Crystal record: Co2InCu (P-6m2)

Co2InCu was modelled from Co2AgCu (P-6m2; itself made from Ag by substitution) by replacing Ag by In.

The geometry is from PBEsol (VASP, 500 eV cutoff) under symmetry constraints. Values from the machine-learned potential PET-OMat-S follow a separate relaxation.

Computing times, on virtual CPUs of a shared server
Method | k-points | One run
PBEsol (VASP) | 15×15×4 | 2.6 min on 1 CPU
LAK (VASP) | 15×15×4 | 20 min on 2 CPUs
PET-OMat-S | n/a | under 1 s on 1 CPU
One run is the wall time to compute the 4-atom cell from scratch, at fixed geometry with those k-points, plus any analysis of its bands, orbitals and charges, which differs between methods.

A machine-learned potential finds that this structure, once disturbed, distorts and gains at least 259 meV per atom. The plasma energy is the unscreened one, from the bands' slopes on the Fermi surface, which was sampled on a fine grid of its own, and not on the k-mesh. It is not the plasmon's energy, which is shifted by transitions between bands. Among metals that have been measured, Drude fits to optical data mostly come within 10% of such values for simple and noble metals. They are up to about 40% lower for transition metals and their compounds, and lower still for strongly correlated ones. The mean over directions is a root mean square. Bulk Co2InCu was computed with parallel spins. At its relaxed geometry under PBEsol, the lower of two antiparallel starts ends within 15 meV per magnetic atom, so the true order is left open.

Property | PBEsol | PET-OMat-S
Formation energy (eV/atom) | 0.459 | 0.455
Spin moment per atom (μB) | 0.72 | n/a
Volume per atom (Å³) | 13.42 | 14.09
Drude plasma energy (mean over directions), in eV | 4.82 | n/a

It has no band gap in PBEsol, and the states at the Fermi level are mainly Co d.

At 0 K, PET-OMat-S finds it unstable, with imaginary vibration in a supercell of 64 atoms (down to 82i cm⁻¹). In PBEsol it is unstable against its elements.

The crystal is hexagonal (P-6m2). Its primitive cell in extended XYZ format, in Å:
4
Lattice="2.7685 0 0 -1.3842 2.3976 0 0 0 8.0883" pbc="T T T"
Co 1.384 0.799 5.922
Co 1.384 0.799 2.166
Cu 0 1.598 4.044
In 0 0 0